Relaxed structures: Sn3GeO8

In Sn3GeO8, one O atom in 16 (site 1 of 3) was replaced by H or F. All runs used one cell of 24 atoms, in which the atoms and the lattice relaxed.

H substituting for O (site 1 of 3) in Sn3GeO8 (Immm), 1 in 16, relaxed in r2SCAN (VASP):
24
Lattice="-6.3405 0 0.0686 0 -6.6322 0 -0.0735 0 6.6869" pbc="T T T"
O -4.775 -3.316 0.402
O -1.456 -3.316 0.489
Ge -6.175 -3.316 1.573
O -3.159 -5.324 1.702
Sn -3.132 -3.316 1.732
O -3.159 -1.308 1.702
Sn -4.751 0 1.732
Sn -1.584 0 1.677
O -6.345 -5.255 1.762
O -6.345 -1.377 1.762
O -4.832 -3.316 2.935
H -1.864 -3.316 3.162
O -4.7 0 3.814
O -1.743 0 3.77
O -0.083 -4.602 4.964
Sn -4.824 -3.316 4.998
O -0.083 -2.03 4.964
Sn -0.062 0 5
O -3.253 -4.678 5.079
Sn -1.683 -3.316 5.104
O -3.253 -1.955 5.079
Ge -3.235 0 5.055
O -4.733 0 6.327
O -1.741 0 6.281

H substituting for O (site 1 of 3) in Sn3GeO8 (Immm), 1 in 16, relaxed in PBEsol (GPAW):
24
Lattice="-6.3406 0 0.0632 0 -6.6319 0 -0.0677 0 6.6878" pbc="T T T"
O -4.767 -3.316 0.398
O -1.467 -3.316 0.485
Ge -6.184 -3.316 1.572
O -3.162 -5.327 1.7
Sn -3.136 -3.316 1.732
O -3.162 -1.305 1.7
Sn -4.755 0 1.729
Sn -1.586 0 1.678
O -6.349 -5.26 1.76
O -6.349 -1.372 1.76
O -4.83 -3.316 2.935
H -1.826 -3.316 3.136
O -4.704 0 3.811
O -1.733 0 3.77
O -0.079 -4.599 4.97
Sn -4.819 -3.316 4.996
O -0.079 -2.033 4.97
Sn -0.057 0 5.003
O -3.245 -4.669 5.073
Sn -1.676 -3.316 5.103
O -3.245 -1.963 5.073
Ge -3.229 0 5.052
O -4.732 0 6.325
O -1.73 0 6.283

F substituting for O (site 1 of 3) in Sn3GeO8 (Immm), 1 in 16, relaxed in r2SCAN (VASP):
24
Lattice="-6.3442 0 0.027 0 -6.6221 0 -0.0289 0 6.7388" pbc="T T T"
O -4.838 -3.311 0.345
O -1.471 -3.311 0.52
Ge -6.22 -3.311 1.572
Sn -3.219 -3.311 1.625
O -3.161 -5.308 1.719
O -6.345 -5.245 1.728
O -6.345 -1.377 1.728
O -3.161 -1.314 1.719
Sn -4.753 0 1.721
Sn -1.581 0 1.702
O -4.852 -3.311 2.908
F -1.616 -3.311 3.066
O -4.675 0 3.822
O -1.707 0 3.802
O -0.05 -4.594 5.023
Sn -4.79 -3.311 4.979
O -0.05 -2.028 5.023
O -3.197 -4.653 5.079
O -3.197 -1.969 5.079
Ge -3.194 0 5.075
Sn -0.026 0 5.059
Sn -1.629 -3.311 5.21
O -1.709 0 6.336
O -4.688 0 6.353

F substituting for O (site 1 of 3) in Sn3GeO8 (Immm), 1 in 16, relaxed in PBEsol (GPAW):
24
Lattice="-6.3411 0 0.0224 0 -6.6218 0 -0.024 0 6.7356" pbc="T T T"
O -4.834 -3.311 0.344
O -1.482 -3.311 0.514
Ge -6.229 -3.311 1.582
Sn -3.222 -3.311 1.62
O -6.343 -5.253 1.725
O -3.16 -5.31 1.719
O -6.343 -1.368 1.725
O -3.16 -1.312 1.719
Sn -4.752 0 1.716
Sn -1.581 0 1.698
O -4.843 -3.311 2.909
F -1.588 -3.311 3.046
O -4.676 0 3.816
O -1.697 0 3.798
O -0.046 -4.592 5.02
Sn -4.784 -3.311 4.979
O -0.046 -2.03 5.02
O -3.19 -4.646 5.071
O -3.19 -1.976 5.071
Ge -3.188 0 5.069
Sn -0.022 0 5.056
Sn -1.623 -3.311 5.202
O -4.686 0 6.346
O -1.699 0 6.332
